Relaxed structures: CaTi3Bi4

In CaTi3Bi4, one Ti atom in 12 (site 2 of 2) was replaced by V or Ta. All runs used one cell of 32 atoms, in which the atoms and the lattice relaxed.

CaTi3Bi4 (Fmmm), relaxed in r2SCAN:
{"group": "Fmmm", "cell": {"a": 5.938, "b": 10.385, "c": 25.308}, "sites": [["Bi", "8h", 0, 0.1696, 0.5], ["Bi", "8i", 0, 0, 0.0679], ["Bi", "16m", 0, 0.1605, 0.3155], ["Ca", "8i", 0, 0, 0.1949], ["Ti", "8i", 0, 0, 0.4095], ["Ti", "16j", 0.25, 0.25, 0.0934]]}

CaTi3Bi4 (Fmmm), relaxed in PBEsol:
{"group": "Fmmm", "cell": {"a": 5.866, "b": 10.252, "c": 25.006}, "sites": [["Bi", "8h", 0, 0.1692, 0.5], ["Bi", "8i", 0, 0, 0.0677], ["Bi", "16m", 0, 0.1618, 0.3138], ["Ca", "8i", 0, 0, 0.1947], ["Ti", "8i", 0, 0, 0.4086], ["Ti", "16j", 0.25, 0.25, 0.094]]}

CaTi3Bi4 (Fmmm), relaxed in r2SCAN+D3(BJ):
{"group": "Fmmm", "cell": {"a": 5.887, "b": 10.301, "c": 25.057}, "sites": [["Bi", "8h", 0, 0.1696, 0.5], ["Bi", "8i", 0, 0, 0.068], ["Bi", "16m", 0, 0.1605, 0.3143], ["Ca", "8i", 0, 0, 0.1952], ["Ti", "8i", 0, 0, 0.409], ["Ti", "16j", 0.25, 0.25, 0.094]]}

CaTi3Bi4 (Fmmm), relaxed in HSE06:
{"group": "Fmmm", "cell": {"a": 5.889, "b": 10.297, "c": 25.323}, "sites": [["Bi", "8h", 0, 0.1692, 0.5], ["Bi", "8i", 0, 0, 0.067], ["Bi", "16m", 0, 0.1609, 0.3156], ["Ca", "8i", 0, 0, 0.1945], ["Ti", "8i", 0, 0, 0.4092], ["Ti", "16j", 0.25, 0.25, 0.0933]]}

V substituting for Ti (site 2 of 2) in CaTi3Bi4 (Fmmm), 1 in 12, relaxed in r2SCAN:
32
Lattice="5.9182 0.0088 0 -2.9668 -5.1907 0 0 0 -25.2554" pbc="T T T"
Bi 0 0 -23.534
Ti 2.959 0.004 -22.967
Ti -1.483 -2.595 -22.897
Ti 1.476 -2.591 -22.897
Bi -0.003 -3.522 -20.588
Bi 2.955 -1.66 -20.588
Ca 0 0 -20.323
Ca 2.959 0.004 -17.544
Bi 2.957 -3.52 -17.263
Bi -0.005 -1.662 -17.263
Ti -1.483 -2.595 -14.96
Ti 1.476 -2.591 -14.965
Ti 0 0 -14.884
Bi 2.959 0.004 -14.33
Bi 2.934 -3.407 -12.591
Bi 0.018 -1.775 -12.591
Bi 2.959 0.004 -10.925
Ti -1.483 -2.595 -10.26
V 1.476 -2.591 -10.267
Ti 0 0 -10.349
Bi 2.928 -3.514 -8.006
Bi 0.023 -1.668 -8.006
Ca 2.959 0.004 -7.722
Ca 0 0 -4.928
Bi -0.008 -3.523 -4.686
Bi 2.96 -1.659 -4.686
Ti -1.483 -2.595 -2.375
Ti 1.476 -2.591 -2.38
Ti 2.959 0.004 -2.308
Bi 0 0 -1.728
Bi -0.003 -3.43 -0.009
Bi 2.955 -1.752 -0.009

V substituting for Ti (site 2 of 2) in CaTi3Bi4 (Fmmm), 1 in 12, relaxed in PBEsol:
32
Lattice="5.8459 0.0079 0 -2.9298 -5.1233 0 0 0 -24.9623" pbc="T T T"
Bi 0 0 -23.27
Ti 2.923 0.004 -22.679
Ti -1.465 -2.562 -22.616
Ti 1.458 -2.558 -22.616
Bi -0.003 -3.463 -20.307
Bi 2.919 -1.652 -20.307
Ca 0 0 -20.094
Ca 2.923 0.004 -17.333
Bi 2.92 -3.461 -17.11
Bi -0.004 -1.655 -17.11
Ti -1.465 -2.562 -14.805
Ti 1.458 -2.558 -14.809
Ti 0 0 -14.737
Bi 2.923 0.004 -14.158
Bi 2.9 -3.369 -12.447
Bi 0.016 -1.746 -12.447
Bi 2.923 0.004 -10.805
Ti 0 0 -10.201
Ti -1.465 -2.562 -10.126
V 1.458 -2.558 -10.135
Bi 2.893 -3.454 -7.866
Bi 0.023 -1.662 -7.866
Ca 2.923 0.004 -7.644
Ca 0 0 -4.867
Bi -0.007 -3.464 -4.671
Bi 2.923 -1.651 -4.671
Ti -1.465 -2.562 -2.36
Ti 1.458 -2.558 -2.365
Ti 2.923 0.004 -2.299
Bi 0 0 -1.697
Bi -0.003 -3.389 -0.008
Bi 2.919 -1.726 -0.008

V substituting for Ti (site 2 of 2) in CaTi3Bi4 (Fmmm), 1 in 12, relaxed in HSE06:
32
Lattice="5.8728 0.0084 0 -2.9437 -5.1532 0 0 0 -25.2214" pbc="T T T"
Bi 0 0 -23.529
Ti -1.472 -2.577 -22.867
Ti 1.465 -2.572 -22.867
Ti 2.936 0.004 -22.932
Bi -0.004 -3.492 -20.56
Bi 2.933 -1.653 -20.56
Ca 0 0 -20.303
Ca 2.936 0.004 -17.509
Bi 2.934 -3.489 -17.232
Bi -0.005 -1.656 -17.232
Ti -1.472 -2.577 -14.933
Ti 1.465 -2.572 -14.937
Ti 0 0 -14.863
Bi 2.936 0.004 -14.281
Bi 2.912 -3.384 -12.571
Bi 0.018 -1.761 -12.571
Bi 2.936 0.004 -10.938
V 1.465 -2.572 -10.255
Ti 0 0 -10.33
Ti -1.472 -2.577 -10.247
Bi 2.91 -3.487 -8.002
Bi 0.019 -1.657 -8.002
Ca 2.936 0.004 -7.723
Ca 0 0 -4.916
Bi -0.009 -3.492 -4.685
Bi 2.938 -1.653 -4.685
Ti -1.472 -2.577 -2.376
Ti 1.465 -2.572 -2.381
Ti 2.936 0.004 -2.313
Bi 0 0 -1.701
Bi -0.003 -3.406 -0.012
Bi 2.932 -1.739 -0.012

Ta substituting for Ti (site 2 of 2) in CaTi3Bi4 (Fmmm), 1 in 12, relaxed in r2SCAN:
32
Lattice="5.9351 0.0063 0 -2.9731 -5.2027 0 0 0 -25.2915" pbc="T T T"
Bi 0 0 -23.569
Ti 2.968 0.003 -23.004
Ti -1.487 -2.601 -22.932
Ti 1.481 -2.598 -22.932
Bi -0.003 -3.532 -20.628
Bi 2.965 -1.664 -20.628
Ca 0 0 -20.363
Ca 2.968 0.003 -17.592
Bi 2.964 -3.53 -17.308
Bi -0.002 -1.667 -17.308
Ti -1.487 -2.601 -15.011
Ti 1.481 -2.598 -15.009
Ti 0 0 -14.935
Bi 2.968 0.003 -14.384
Bi 2.973 -3.437 -12.647
Bi -0.011 -1.759 -12.647
Bi 2.968 0.003 -10.955
Ti -1.487 -2.601 -10.268
Ta 1.481 -2.598 -10.261
Ti 0 0 -10.348
Bi 2.987 -3.544 -7.957
Bi -0.025 -1.652 -7.957
Ca 2.968 0.003 -7.731
Ca 0 0 -4.902
Bi -0.002 -3.534 -4.673
Bi 2.964 -1.662 -4.673
Ti -1.487 -2.601 -2.368
Ti 1.481 -2.598 -2.368
Ti 2.968 0.003 -2.296
Bi 0 0 -1.712
Bi -0.003 -3.438 -0.004
Bi 2.965 -1.758 -0.004

Ta substituting for Ti (site 2 of 2) in CaTi3Bi4 (Fmmm), 1 in 12, relaxed in PBEsol:
32
Lattice="5.8629 0.0058 0 -2.9365 -5.1364 0 0 0 -25.0007" pbc="T T T"
Bi 0 0 -23.307
Ti -1.468 -2.568 -22.652
Ti 1.463 -2.565 -22.652
Ti 2.931 0.003 -22.718
Bi -0.002 -3.473 -20.348
Bi 2.929 -1.657 -20.348
Ca 0 0 -20.136
Ca 2.931 0.003 -17.383
Bi 2.928 -3.471 -17.157
Bi -0.001 -1.659 -17.157
Ti -1.468 -2.568 -14.858
Ti 1.463 -2.565 -14.855
Ti 0 0 -14.79
Bi 2.931 0.003 -14.212
Bi 2.938 -3.399 -12.506
Bi -0.012 -1.732 -12.506
Bi 2.931 0.003 -10.843
Ti 0 0 -10.203
Ti -1.468 -2.568 -10.133
Ta 1.463 -2.565 -10.127
Bi 2.951 -3.486 -7.813
Bi -0.025 -1.645 -7.813
Ca 2.931 0.003 -7.658
Ca 0 0 -4.839
Bi -0.001 -3.477 -4.659
Bi 2.928 -1.654 -4.659
Ti -1.468 -2.568 -2.353
Ti 1.463 -2.565 -2.354
Ti 2.931 0.003 -2.288
Bi 0 0 -1.681
Bi -0.003 -3.398 -0.002
Bi 2.929 -1.733 -0.002

Ta substituting for Ti (site 2 of 2) in CaTi3Bi4 (Fmmm), 1 in 12, relaxed in r2SCAN+D3(BJ):
32
Lattice="5.8854 0.0055 0 -2.9475 -5.1622 0 0 0 -25.0365" pbc="T T T"
Bi 0 0 -23.332
Ti 2.943 0.003 -22.759
Ti -1.474 -2.581 -22.685
Ti 1.469 -2.578 -22.685
Bi -0.002 -3.503 -20.388
Bi 2.94 -1.654 -20.388
Ca 0 0 -20.15
Ca 2.943 0.003 -17.42
Bi 2.939 -3.501 -17.165
Bi -0.001 -1.656 -17.165
Ti -1.474 -2.581 -14.875
Ti 1.469 -2.578 -14.872
Ti 0 0 -14.799
Bi 2.943 0.003 -14.237
Bi 2.949 -3.412 -12.521
Bi -0.012 -1.745 -12.521
Bi 2.943 0.003 -10.847
Ti -1.474 -2.581 -10.151
Ti 0 0 -10.231
Ta 1.469 -2.578 -10.143
Bi 2.964 -3.517 -7.843
Bi -0.026 -1.64 -7.843
Ca 2.943 0.003 -7.648
Ca 0 0 -4.86
Bi -0.001 -3.505 -4.657
Bi 2.939 -1.651 -4.657
Ti -1.474 -2.581 -2.359
Ti 1.469 -2.578 -2.359
Ti 2.943 0.003 -2.285
Bi 0 0 -1.694
Bi -0.003 -3.411 -0.003
Bi 2.94 -1.746 -0.003

Ta substituting for Ti (site 2 of 2) in CaTi3Bi4 (Fmmm), 1 in 12, relaxed in HSE06:
32
Lattice="5.8945 0.0035 0 -2.9504 -5.1625 0 0 0 -25.2613" pbc="T T T"
Bi 0 0 -23.567
Ti 2.947 0.002 -22.969
Ti -1.475 -2.581 -22.905
Ti 1.472 -2.579 -22.905
Bi -0.002 -3.5 -20.601
Bi 2.946 -1.659 -20.601
Ca 0 0 -20.347
Ca 2.947 0.002 -17.559
Bi 2.944 -3.498 -17.279
Bi 0 -1.661 -17.279
Ti -1.475 -2.581 -14.986
Ti 1.472 -2.579 -14.981
Ti 0 0 -14.917
Bi 2.947 0.002 -14.336
Bi 2.954 -3.414 -12.627
Bi -0.01 -1.745 -12.627
Bi 2.947 0.002 -10.968
Ti -1.475 -2.581 -10.257
Ti 0 0 -10.332
Ta 1.472 -2.579 -10.249
Bi 2.97 -3.517 -7.952
Bi -0.026 -1.642 -7.952
Ca 2.947 0.002 -7.739
Ca 0 0 -4.891
Bi -0.001 -3.501 -4.673
Bi 2.945 -1.658 -4.673
Ti -1.475 -2.581 -2.369
Ti 1.472 -2.579 -2.369
Ti 2.947 0.002 -2.305
Bi 0 0 -1.688
Bi -0.002 -3.414 -0.006
Bi 2.946 -1.745 -0.006
